Relaxed structures: Sn2S3O12

Biaxial strain was applied to Sn2S3O12 in the (0001) plane. Positive strain is tensile. Indices refer to the conventional cell of the ordered crystal (R-3). The atoms and the rest of the lattice relaxed, so that the only stress is the imposed one.

Sn2S3O12 (R-3), relaxed in rev-vdW-DF2 (VASP):
{"group": "R-3", "cell": {"a": 8.512, "c": 22.827}, "sites": [["O", "18f", 0.0267, 0.296, 0.1905], ["O", "18f", 0.0778, 0.8452, 0.0699], ["O", "18f", 0.081, 0.8565, 0.7159], ["O", "18f", 0.0933, 0.8649, 0.3882], ["S", "18f", 0.0073, 0.3507, 0.9189], ["Sn", "6c", 0, 0, 0.1407], ["Sn", "6c", 0, 0, 0.3365]]}

Sn2S3O12 (R-3), -1% biaxial strain in the (0001) plane, relaxed in rev-vdW-DF2 (VASP):
{"group": "R-3", "cell": {"a": 8.428, "c": 23.465}, "sites": [["O", "18f", 0.0289, 0.2899, 0.1939], ["O", "18f", 0.0813, 0.8468, 0.0711], ["O", "18f", 0.0852, 0.8566, 0.7141], ["O", "18f", 0.0959, 0.8665, 0.3872], ["S", "18f", 0.0084, 0.3522, 0.9202], ["Sn", "6c", 0, 0, 0.141], ["Sn", "6c", 0, 0, 0.3363]]}

Sn2S3O12 (R-3), -2% biaxial strain in the (0001) plane, relaxed in rev-vdW-DF2 (VASP):
{"group": "R-3", "cell": {"a": 8.343, "c": 24.364}, "sites": [["O", "18f", 0.0301, 0.2774, 0.199], ["O", "18f", 0.0834, 0.8467, 0.0726], ["O", "18f", 0.0899, 0.8563, 0.7109], ["O", "18f", 0.0987, 0.8682, 0.3864], ["S", "18f", 0.0104, 0.3216, 0.2554], ["Sn", "6c", 0, 0, 0.1407], ["Sn", "6c", 0, 0, 0.3368]]}

Sn2S3O12 (R-3), -3% biaxial strain in the (0001) plane, relaxed in rev-vdW-DF2 (VASP):
{"group": "R-3", "cell": {"a": 8.258, "c": 25.033}, "sites": [["O", "18f", 0.0284, 0.7621, 0.2025], ["O", "18f", 0.0847, 0.2374, 0.0737], ["O", "18f", 0.0937, 0.2377, 0.7085], ["O", "18f", 0.1011, 0.2316, 0.3862], ["S", "18f", 0.0093, 0.6906, 0.2567], ["Sn", "6c", 0, 0, 0.1409], ["Sn", "6c", 0, 0, 0.3374]]}

Sn2S3O12 (R-3), -3% biaxial strain in the (0001) plane, other dimensions held, relaxed in rev-vdW-DF2 (VASP):
{"group": "R-3", "cell": {"a": 8.258, "c": 22.808}, "sites": [["O", "18f", 0.0236, 0.7198, 0.1895], ["O", "18f", 0.0897, 0.2331, 0.0692], ["O", "18f", 0.0912, 0.2302, 0.7183], ["O", "18f", 0.099, 0.231, 0.388], ["S", "18f", 0.0032, 0.659, 0.9185], ["Sn", "6c", 0, 0, 0.1442], ["Sn", "6c", 0, 0, 0.3348]]}
